Relaxed structures: Y2Ir2Ag

In Y2Ir2Ag, every Ag atom was replaced by Li, Cu or Cd. Each began in the structure of Y2Ir2Ag, and the atoms and the lattice relaxed within its symmetry.

Y2Ir2Ag (Immm), relaxed in r2SCAN (our DFT code):
{"group": "Immm", "cell": {"a": 4.427, "b": 5.822, "c": 8.046}, "sites": [["Ag", "2b", 0, 0.5, 0.5], ["Ir", "4g", 0, 0.2861, 0], ["Y", "4i", 0, 0, 0.2902]]}

Y2Ir2Ag (Immm), relaxed in PBEsol (our DFT code):
{"group": "Immm", "cell": {"a": 4.4, "b": 5.731, "c": 8.0}, "sites": [["Ag", "2b", 0, 0.5, 0.5], ["Ir", "4g", 0, 0.2828, 0], ["Y", "4i", 0, 0, 0.2917]]}

Y2Ir2Ag (Immm), relaxed in N12 (VASP):
{"group": "Immm", "cell": {"a": 4.394, "b": 5.772, "c": 7.984}, "sites": [["Ag", "2b", 0, 0.5, 0.5], ["Ir", "4g", 0, 0.2843, 0], ["Y", "4i", 0, 0, 0.292]]}

Y2Ir2Ag (Immm), relaxed in HSE06 (our DFT code):
{"group": "Immm", "cell": {"a": 4.446, "b": 5.813, "c": 8.016}, "sites": [["Ag", "2b", 0, 0.5, 0.5], ["Ir", "4g", 0, 0.2866, 0], ["Y", "4i", 0, 0, 0.2898]]}

Y2Ir2Ag (Immm), relaxed in LDA (SIESTA):
{"group": "Immm", "cell": {"a": 4.371, "b": 5.683, "c": 7.919}, "sites": [["Ag", "2b", 0, 0.5, 0.5], ["Ir", "4g", 0, 0.2814, 0], ["Y", "4i", 0, 0, 0.2918]]}

Y2Ir2Li (Immm), relaxed in PBEsol (our DFT code):
{"group": "Immm", "cell": {"a": 4.16, "b": 5.756, "c": 8.066}, "sites": [["Ir", "4g", 0, 0.2726, 0], ["Li", "2b", 0, 0.5, 0.5], ["Y", "4i", 0, 0, 0.2934]]}

Y2Ir2Li (Immm), relaxed in N12 (VASP):
{"group": "Immm", "cell": {"a": 4.092, "b": 5.784, "c": 8.159}, "sites": [["Ir", "4g", 0, 0.2714, 0], ["Li", "2b", 0, 0.5, 0.5], ["Y", "4i", 0, 0, 0.2944]]}

Y2Ir2Li (Immm), relaxed in HSE06 (our DFT code):
{"group": "Immm", "cell": {"a": 4.166, "b": 5.828, "c": 8.117}, "sites": [["Ir", "4g", 0, 0.2735, 0], ["Li", "2b", 0, 0.5, 0.5], ["Y", "4i", 0, 0, 0.2933]]}

Y2Ir2Li (Immm), relaxed in LDA (SIESTA):
{"group": "Immm", "cell": {"a": 4.083, "b": 5.714, "c": 8.019}, "sites": [["Ir", "4g", 0, 0.2695, 0], ["Li", "2b", 0, 0.5, 0.5], ["Y", "4i", 0, 0, 0.2944]]}

Y2Ir2Cu (Immm), relaxed in N12 (VASP):
{"group": "Immm", "cell": {"a": 4.157, "b": 5.637, "c": 8.159}, "sites": [["Cu", "2b", 0, 0.5, 0.5], ["Ir", "4g", 0, 0.271, 0], ["Y", "4i", 0, 0, 0.2944]]}

Y2Ir2Cu (Immm), relaxed in HSE06 (our DFT code):
{"group": "Immm", "cell": {"a": 4.201, "b": 5.722, "c": 8.124}, "sites": [["Cu", "2b", 0, 0.5, 0.5], ["Ir", "4g", 0, 0.2735, 0], ["Y", "4i", 0, 0, 0.2932]]}

Y2Ir2Cu (Immm), relaxed in LDA (SIESTA):
{"group": "Immm", "cell": {"a": 4.119, "b": 5.571, "c": 8.083}, "sites": [["Cu", "2b", 0, 0.5, 0.5], ["Ir", "4g", 0, 0.2681, 0], ["Y", "4i", 0, 0, 0.2951]]}

Y2Ir2Cd (Immm), relaxed in PBEsol (our DFT code):
{"group": "Immm", "cell": {"a": 4.367, "b": 5.849, "c": 8.128}, "sites": [["Cd", "2b", 0, 0.5, 0.5], ["Ir", "4g", 0, 0.2859, 0], ["Y", "4i", 0, 0, 0.2921]]}

Y2Ir2Cd (Immm), relaxed in N12 (VASP):
{"group": "Immm", "cell": {"a": 4.371, "b": 5.873, "c": 8.126}, "sites": [["Cd", "2b", 0, 0.5, 0.5], ["Ir", "4g", 0, 0.2867, 0], ["Y", "4i", 0, 0, 0.2927]]}

Y2Ir2Cd (Immm), relaxed in HSE06 (our DFT code):
{"group": "Immm", "cell": {"a": 4.408, "b": 5.907, "c": 8.2}, "sites": [["Cd", "2b", 0, 0.5, 0.5], ["Ir", "4g", 0, 0.2903, 0], ["Y", "4i", 0, 0, 0.2901]]}

Y2Ir2Cd (Immm), relaxed in LDA (SIESTA):
{"group": "Immm", "cell": {"a": 4.344, "b": 5.797, "c": 8.026}, "sites": [["Cd", "2b", 0, 0.5, 0.5], ["Ir", "4g", 0, 0.2834, 0], ["Y", "4i", 0, 0, 0.2927]]}

Y2Ir2Cu (Immm), held on the lattice of Y2Ir2Ag, relaxed in r2SCAN (our DFT code):
{"group": "Immm", "cell": {"a": 4.427, "b": 5.822, "c": 8.046}, "sites": [["Cu", "2b", 0, 0.5, 0.5], ["Ir", "4g", 0, 0.2783, 0], ["Y", "4i", 0, 0, 0.2905]]}

Y2Ir2Cu (Immm), held on the lattice of Y2Ir2Ag, relaxed in PBEsol (our DFT code):
{"group": "Immm", "cell": {"a": 4.4, "b": 5.731, "c": 8.0}, "sites": [["Cu", "2b", 0, 0.5, 0.5], ["Ir", "4g", 0, 0.2746, 0], ["Y", "4i", 0, 0, 0.2924]]}

Y2Ir2Cu (Immm), held on the lattice of Y2Ir2Ag, relaxed in N12 (VASP):
{"group": "Immm", "cell": {"a": 4.394, "b": 5.772, "c": 7.985}, "sites": [["Cu", "2b", 0, 0.5, 0.5], ["Ir", "4g", 0, 0.2762, 0], ["Y", "4i", 0, 0, 0.2925]]}

Y2Ir2Cu (Immm), held on the lattice of Y2Ir2Ag, relaxed in HSE06 (our DFT code):
{"group": "Immm", "cell": {"a": 4.446, "b": 5.813, "c": 8.016}, "sites": [["Cu", "2b", 0, 0.5, 0.5], ["Ir", "4g", 0, 0.2799, 0], ["Y", "4i", 0, 0, 0.2899]]}

Y2Ir2Cu (Immm), held on the lattice of Y2Ir2Ag, relaxed in LDA (SIESTA):
{"group": "Immm", "cell": {"a": 4.371, "b": 5.683, "c": 7.919}, "sites": [["Cu", "2b", 0, 0.5, 0.5], ["Ir", "4g", 0, 0.2729, 0], ["Y", "4i", 0, 0, 0.2926]]}
